Computed properties of Zr4TiMn7V4 (I4mm)

This crystal was derived from ZrTi2Mo (P4/mmm) by replacing Mo by V, then replacing 87.5% of the Ti by Mn in an ordered pattern.

VASP relaxed the cell in PBEsol, with PBE PAW potentials (Ti_sv, V_sv, Mn_pv, Zr_sv), a 500 eV cutoff, Gaussian smearing of 0.1 eV. A copy was also relaxed with the machine-learned potential MACE-MPA-0.

Computing times, on virtual CPUs of a shared Intel Xeon server
Method | k-points | One run
PBEsol (VASP) | 5×5×5 | 2.1 min on 16 CPUs
MACE-MPA-0 | n/a | under 1 s on 1 CPU
One run is the wall time to compute the 16-atom cell from scratch, at fixed geometry with those k-points, plus any analysis of its bands, orbitals and charges, which differs between methods.

The properties listed below are for a state with no moment on Mn. The formation energy's elemental references include antiferromagnetic fcc Mn. The density of states is a broadened average over interpolated bands, and can be 20% or more from the value at the Fermi level itself.

data_Zr4TiMn7V4
_symmetry_space_group_name_H-M 'I4mm'
_symmetry_Int_Tables_number 107
_cell_length_a 5.994
_cell_length_b 5.994
_cell_length_c 12.304
_cell_angle_alpha 90
_cell_angle_beta 90
_cell_angle_gamma 90
loop_
_atom_site_label
_atom_site_fract_x
_atom_site_fract_y
_atom_site_fract_z
Mn1 0 0 0.3878
Mn2 0 0.5 0.3883
Mn3 0 0 0.8941
Mn4 0 0 0.6099
Mn5 0 0.5 0.113
Ti1 0 0 0.1062
Zr1 0.254 0.254 0.252
V1 0.2411 0.2411 0.4979

At 0 K, MACE-MPA-0 finds no imaginary vibration in a supercell of 64 atoms. Its PBEsol energy of mixing from ZrTi2V and ZrMn2V in the P4/mmm structure is +23 meV/atom.

Property | PBEsol | MACE-MPA-0
Formation energy (eV/atom) | −0.067 | −0.067
Volume per atom (Å³) | 13.81 | 14.38
Bulk modulus (GPa) | n/a | 122
Density of states within 0.4 eV of E_F (states/eV per atom) | 1.00 | n/a

It has no band gap in PBEsol.